Computed properties of GeCSi2O8 (C2)

GeCSi2O8 was built from GeSiO4 (C2221; itself made from SiO2 by substitution) by replacing 50% of the Ge by C in an ordered pattern.

Method
The geometry is from PBE (our DFT code, 420 eV cutoff) under symmetry constraints. Single-point runs followed with the hybrid HSE06@PBE (GPAW). Values from the machine-learned potential MACE-MPA-0 and r2SCAN (our DFT code) follow a separate relaxation.

Computing times, on virtual CPUs of a shared Intel Xeon (Granite Rapids) server
Method | k-points | One run
PBE (our DFT code) | 6×6×4 | 84 s on 1 CPU
r2SCAN (our DFT code) | 6×6×4 | 52 s on 1 CPU
HSE06@PBE (GPAW) | 3×3×2 | not given
MACE-MPA-0 | n/a | under 1 s on 1 CPU
One run is the wall time to compute the 12-atom cell from scratch, at fixed geometry with those k-points, plus any analysis of its bands, orbitals and charges, which differs between methods.

The formation energy's elemental references include diamond-cubic C.

Structure
The crystal is monoclinic, C2 (No. 5), with a = 6.658 Å, b = 6.618 Å, c = 6.741 Å, β = 90.2°. Its sites are O 4c (0.454, 0.302, 0.165), 4c (0.033, 0.184, 0.727), 4c (0.208, 0.461, 0.440), 4c (0.163, 0.557, 0.041); Si 4c (0.313, 0.498, 0.225); C 2a (0, 0.684, 0); Ge 2b (0, 0.310, 1/2). Si has 4 O at 1.63 to 1.66 Å; Ge has 4 O at 1.76 Å; C has 4 O at 1.39 to 1.40 Å.

Properties
Property | PBE | HSE06@PBE | MACE-MPA-0 | r2SCAN
Band gap (eV) | 4.51 | 6.48 | n/a | 5.53
Formation energy (eV/atom) | −1.953 | n/a | −2.119 | −2.133
Volume per atom (Å³) | 12.38 | n/a | 12.51 | 11.69
Bulk modulus (GPa) | n/a | n/a | 34 | n/a
Harmonic-mean electron mass (m_e) | 0.631 | n/a | n/a | 0.590
Harmonic-mean hole mass (m_e) | 2.79 | n/a | n/a | 2.59

In PBE the gap is direct; the valence edge is mainly O p.

Stability
At 0 K, MACE-MPA-0 finds no imaginary vibration in a supercell of 48 atoms.